Relaxed structures: BaZnTe2O7

Hydrostatic pressure was applied to BaZnTe2O7. The atoms and the lattice relaxed at each pressure.

BaZnTe2O7 (Ama2), relaxed in BEEF-vdW (VASP):
{"group": "Ama2", "cell": {"a": 5.65, "b": 15.688, "c": 7.433}, "sites": [["Ba", "4b", 0.25, 0.2111, 0.9998], ["O", "4a", 0, 0, 0.125], ["O", "4b", 0.25, 0.3648, 0.4983], ["O", "4b", 0.25, 0.4839, 0.9665], ["O", "8c", 0.0056, 0.1452, 0.6906], ["O", "8c", 0.007, 0.3441, 0.8079], ["Te", "4b", 0.25, 0.4225, 0.7382], ["Te", "4b", 0.25, 0.4253, 0.2552], ["Zn", "4b", 0.25, 0.1147, 0.4824]]}

BaZnTe2O7 (Ama2), at 2.5 GPa, relaxed in r2SCAN (our DFT code):
{"group": "Ama2", "cell": {"a": 5.539, "b": 15.101, "c": 7.279}, "sites": [["Ba", "4b", 0.25, 0.2088, 0.9999], ["O", "4a", 0, 0, 0.1261], ["O", "4b", 0.25, 0.3631, 0.4974], ["O", "4b", 0.25, 0.4844, 0.9666], ["O", "8c", 0.0057, 0.3421, 0.809], ["O", "8c", 0.0062, 0.1449, 0.6891], ["Te", "4b", 0.25, 0.4212, 0.7376], ["Te", "4b", 0.25, 0.4274, 0.2543], ["Zn", "4b", 0.25, 0.1176, 0.4844]]}

BaZnTe2O7 (Ama2), at 2.5 GPa, relaxed in PBEsol (our DFT code):
{"group": "Ama2", "cell": {"a": 5.53, "b": 15.015, "c": 7.259}, "sites": [["Ba", "4b", 0.25, 0.2087, 0.9999], ["O", "4a", 0, 0, 0.122], ["O", "4b", 0.25, 0.3608, 0.4969], ["O", "4b", 0.25, 0.4846, 0.9683], ["O", "8c", 0.0042, 0.3403, 0.8095], ["O", "8c", 0.0083, 0.1455, 0.6901], ["Te", "4b", 0.25, 0.4203, 0.7372], ["Te", "4b", 0.25, 0.428, 0.2541], ["Zn", "4b", 0.25, 0.118, 0.485]]}

BaZnTe2O7 (Ama2), at 2.5 GPa, relaxed in BEEF-vdW (VASP):
{"group": "Ama2", "cell": {"a": 5.62, "b": 15.356, "c": 7.379}, "sites": [["Ba", "4b", 0.25, 0.2094, 0.0002], ["O", "4a", 0, 0, 0.1229], ["O", "4b", 0.25, 0.3625, 0.4977], ["O", "4b", 0.25, 0.4841, 0.9668], ["O", "8c", 0.0062, 0.1456, 0.6909], ["O", "8c", 0.0064, 0.3419, 0.8082], ["Te", "4b", 0.25, 0.4213, 0.7377], ["Te", "4b", 0.25, 0.4264, 0.2554], ["Zn", "4b", 0.25, 0.117, 0.4836]]}

BaZnTe2O7 (Ama2), at 2.5 GPa, relaxed in HSE06 (our DFT code):
{"group": "Ama2", "cell": {"a": 5.526, "b": 15.225, "c": 7.265}, "sites": [["Ba", "4b", 0.25, 0.2106, 0.9991], ["O", "4a", 0, 0, 0.1292], ["O", "4b", 0.25, 0.3655, 0.4974], ["O", "4b", 0.25, 0.4832, 0.9666], ["O", "8c", 0.0054, 0.1443, 0.6898], ["O", "8c", 0.0067, 0.3433, 0.8075], ["Te", "4b", 0.25, 0.4219, 0.7374], ["Te", "4b", 0.25, 0.4271, 0.2546], ["Zn", "4b", 0.25, 0.1158, 0.4835]]}

BaZnTe2O7 (Ama2), at 5 GPa, relaxed in r2SCAN (our DFT code):
{"group": "Ama2", "cell": {"a": 5.523, "b": 14.823, "c": 7.242}, "sites": [["Ba", "4b", 0.25, 0.2069, 0.0003], ["O", "4a", 0, 0, 0.1242], ["O", "4b", 0.25, 0.3611, 0.497], ["O", "4b", 0.25, 0.4848, 0.9667], ["O", "8c", 0.0055, 0.3401, 0.8094], ["O", "8c", 0.0064, 0.1454, 0.6892], ["Te", "4b", 0.25, 0.4202, 0.7374], ["Te", "4b", 0.25, 0.4282, 0.2544], ["Zn", "4b", 0.25, 0.12, 0.4853]]}

BaZnTe2O7 (Ama2), at 5 GPa, relaxed in PBEsol (our DFT code):
{"group": "Ama2", "cell": {"a": 5.514, "b": 14.726, "c": 7.22}, "sites": [["Ba", "4b", 0.25, 0.2068, 0.0004], ["O", "4a", 0, 0, 0.1197], ["O", "4b", 0.25, 0.3586, 0.4964], ["O", "4b", 0.25, 0.485, 0.9681], ["O", "8c", 0.0039, 0.3383, 0.8098], ["O", "8c", 0.0085, 0.146, 0.6905], ["Te", "4b", 0.25, 0.4193, 0.7369], ["Te", "4b", 0.25, 0.429, 0.2545], ["Zn", "4b", 0.25, 0.1205, 0.4858]]}

BaZnTe2O7 (Ama2), at 5 GPa, relaxed in BEEF-vdW (VASP):
{"group": "Ama2", "cell": {"a": 5.598, "b": 15.05, "c": 7.332}, "sites": [["Ba", "4b", 0.25, 0.2076, 0.0006], ["O", "4a", 0, 0, 0.1208], ["O", "4b", 0.25, 0.3603, 0.4972], ["O", "4b", 0.25, 0.4845, 0.9669], ["O", "8c", 0.006, 0.3398, 0.8085], ["O", "8c", 0.0066, 0.1459, 0.6911], ["Te", "4b", 0.25, 0.4202, 0.7374], ["Te", "4b", 0.25, 0.4275, 0.2555], ["Zn", "4b", 0.25, 0.1195, 0.4847]]}

BaZnTe2O7 (Ama2), at 5 GPa, relaxed in HSE06 (our DFT code):
{"group": "Ama2", "cell": {"a": 5.507, "b": 14.951, "c": 7.226}, "sites": [["Ba", "4b", 0.25, 0.2089, 0.9995], ["O", "4a", 0, 0, 0.1272], ["O", "4b", 0.25, 0.3634, 0.4969], ["O", "4b", 0.25, 0.4835, 0.9668], ["O", "8c", 0.0057, 0.1447, 0.69], ["O", "8c", 0.0063, 0.3414, 0.8078], ["Te", "4b", 0.25, 0.4209, 0.7371], ["Te", "4b", 0.25, 0.4279, 0.2548], ["Zn", "4b", 0.25, 0.118, 0.4845]]}

BaZnTe2O7 (Ama2), at 7.5 GPa, relaxed in r2SCAN (our DFT code):
{"group": "Ama2", "cell": {"a": 5.511, "b": 14.564, "c": 7.208}, "sites": [["Ba", "4b", 0.25, 0.2049, 0.0007], ["O", "4a", 0, 0, 0.1225], ["O", "4b", 0.25, 0.3591, 0.4966], ["O", "4b", 0.25, 0.4853, 0.9666], ["O", "8c", 0.0054, 0.3383, 0.8098], ["O", "8c", 0.0064, 0.1458, 0.6893], ["Te", "4b", 0.25, 0.4193, 0.7373], ["Te", "4b", 0.25, 0.429, 0.2545], ["Zn", "4b", 0.25, 0.1225, 0.486]]}

BaZnTe2O7 (Ama2), at 7.5 GPa, relaxed in PBEsol (our DFT code):
{"group": "Ama2", "cell": {"a": 5.502, "b": 14.457, "c": 7.185}, "sites": [["Ba", "4b", 0.25, 0.2048, 0.001], ["O", "4a", 0, 0, 0.1177], ["O", "4b", 0.25, 0.3564, 0.4959], ["O", "4b", 0.25, 0.4856, 0.9679], ["O", "8c", 0.0039, 0.3363, 0.8102], ["O", "8c", 0.0085, 0.1463, 0.6907], ["Te", "4b", 0.25, 0.4183, 0.7367], ["Te", "4b", 0.25, 0.4299, 0.2549], ["Zn", "4b", 0.25, 0.123, 0.4865]]}

BaZnTe2O7 (Ama2), at 7.5 GPa, relaxed in BEEF-vdW (VASP):
{"group": "Ama2", "cell": {"a": 5.581, "b": 14.772, "c": 7.292}, "sites": [["Ba", "4b", 0.25, 0.2057, 0.001], ["O", "4a", 0, 0, 0.119], ["O", "4b", 0.25, 0.3583, 0.4967], ["O", "4b", 0.25, 0.485, 0.9668], ["O", "8c", 0.0058, 0.3379, 0.8089], ["O", "8c", 0.0068, 0.1462, 0.6914], ["Te", "4b", 0.25, 0.4193, 0.7371], ["Te", "4b", 0.25, 0.4284, 0.2558], ["Zn", "4b", 0.25, 0.122, 0.4854]]}

BaZnTe2O7 (Ama2), at 7.5 GPa, relaxed in HSE06 (our DFT code):
{"group": "Ama2", "cell": {"a": 5.492, "b": 14.696, "c": 7.191}, "sites": [["Ba", "4b", 0.25, 0.2071, 0.9999], ["O", "4a", 0, 0, 0.1253], ["O", "4b", 0.25, 0.3615, 0.4965], ["O", "4b", 0.25, 0.4839, 0.9668], ["O", "8c", 0.0059, 0.1451, 0.6902], ["O", "8c", 0.0061, 0.3396, 0.8082], ["Te", "4b", 0.25, 0.42, 0.7369], ["Te", "4b", 0.25, 0.4287, 0.255], ["Zn", "4b", 0.25, 0.1203, 0.4852]]}
